Relaxed structures: Ti5Al11

In Ti5Al11, every Al atom was replaced by Ag, In or Pt. Each began in the structure of Ti5Al11, and the atoms and the lattice relaxed within its symmetry.

Ti5Al11 (P4mm), relaxed in PBEsol (Quantum ESPRESSO):
{"group": "P4mm", "cell": {"a": 3.892, "c": 16.379}, "sites": [["Al", "1a", 0, 0, 0.7406], ["Al", "1b", 0.5, 0.5, 0.2429], ["Al", "1b", 0.5, 0.5, 0.9927], ["Al", "2c", 0, 0.5, 0.1187], ["Al", "2c", 0, 0.5, 0.3669], ["Al", "2c", 0, 0.5, 0.6142], ["Al", "2c", 0, 0.5, 0.8676], ["Ti", "1a", 0, 0, 0.0004], ["Ti", "1a", 0, 0, 0.2403], ["Ti", "1a", 0, 0, 0.4833], ["Ti", "1b", 0.5, 0.5, 0.4967], ["Ti", "1b", 0.5, 0.5, 0.7371]]}

Ti5Al11 (P4mm), relaxed in OFR2 (VASP):
{"group": "P4mm", "cell": {"a": 3.894, "c": 16.369}, "sites": [["Al", "1a", 0, 0, 0.7411], ["Al", "1b", 0.5, 0.5, 0.2426], ["Al", "1b", 0.5, 0.5, 0.9923], ["Al", "2c", 0, 0.5, 0.1181], ["Al", "2c", 0, 0.5, 0.3666], ["Al", "2c", 0, 0.5, 0.615], ["Al", "2c", 0, 0.5, 0.8676], ["Ti", "1a", 0, 0, 0.2399], ["Ti", "1a", 0, 0, 0.4836], ["Ti", "1a", 0, 0, 0], ["Ti", "1b", 0.5, 0.5, 0.4968], ["Ti", "1b", 0.5, 0.5, 0.7377]]}

Ti5In11 (P4mm), relaxed in OFR2 (VASP):
{"group": "P4mm", "cell": {"a": 4.22, "c": 18.024}, "sites": [["In", "1a", 0, 0, 0.7334], ["In", "1b", 0.5, 0.5, 0.2483], ["In", "1b", 0.5, 0.5, 0.9934], ["In", "2c", 0, 0.5, 0.1213], ["In", "2c", 0, 0.5, 0.3756], ["In", "2c", 0, 0.5, 0.6061], ["In", "2c", 0, 0.5, 0.8643], ["Ti", "1a", 0, 0, 0.0008], ["Ti", "1a", 0, 0, 0.2447], ["Ti", "1a", 0, 0, 0.4856], ["Ti", "1b", 0.5, 0.5, 0.4951], ["Ti", "1b", 0.5, 0.5, 0.7327]]}

Ti5Pt11 (P4mm), held on the lattice of Ti5Al11, relaxed in PBEsol (Quantum ESPRESSO):
{"group": "P4mm", "cell": {"a": 3.892, "c": 16.379}, "sites": [["Pt", "1a", 0, 0, 0.739], ["Pt", "1b", 0.5, 0.5, 0.2409], ["Pt", "1b", 0.5, 0.5, 0.9969], ["Pt", "2c", 0, 0.5, 0.1193], ["Pt", "2c", 0, 0.5, 0.3692], ["Pt", "2c", 0, 0.5, 0.612], ["Pt", "2c", 0, 0.5, 0.8668], ["Ti", "1a", 0, 0, 0.2423], ["Ti", "1a", 0, 0, 0.4911], ["Ti", "1a", 0, 0, 0.9864], ["Ti", "1b", 0.5, 0.5, 0.4918], ["Ti", "1b", 0.5, 0.5, 0.7457]]}

Ti5Pt11 (P4mm), held on the lattice of Ti5Al11, relaxed in r2SCAN (VASP):
{"group": "P4mm", "cell": {"a": 3.905, "c": 16.425}, "sites": [["Pt", "1a", 0, 0, 0.7388], ["Pt", "1b", 0.5, 0.5, 0.241], ["Pt", "1b", 0.5, 0.5, 0.9971], ["Pt", "2c", 0, 0.5, 0.1194], ["Pt", "2c", 0, 0.5, 0.3695], ["Pt", "2c", 0, 0.5, 0.6117], ["Pt", "2c", 0, 0.5, 0.8667], ["Ti", "1a", 0, 0, 0.2422], ["Ti", "1a", 0, 0, 0.491], ["Ti", "1a", 0, 0, 0.9862], ["Ti", "1b", 0.5, 0.5, 0.4917], ["Ti", "1b", 0.5, 0.5, 0.746]]}

Ti5Pt11 (P4mm), held on the lattice of Ti5Al11, relaxed in OFR2 (VASP):
{"group": "P4mm", "cell": {"a": 3.893, "c": 16.37}, "sites": [["Pt", "1a", 0, 0, 0.7389], ["Pt", "1b", 0.5, 0.5, 0.241], ["Pt", "1b", 0.5, 0.5, 0.9971], ["Pt", "2c", 0, 0.5, 0.1193], ["Pt", "2c", 0, 0.5, 0.3693], ["Pt", "2c", 0, 0.5, 0.6119], ["Pt", "2c", 0, 0.5, 0.8667], ["Ti", "1a", 0, 0, 0.2422], ["Ti", "1a", 0, 0, 0.491], ["Ti", "1a", 0, 0, 0.9862], ["Ti", "1b", 0.5, 0.5, 0.4918], ["Ti", "1b", 0.5, 0.5, 0.746]]}
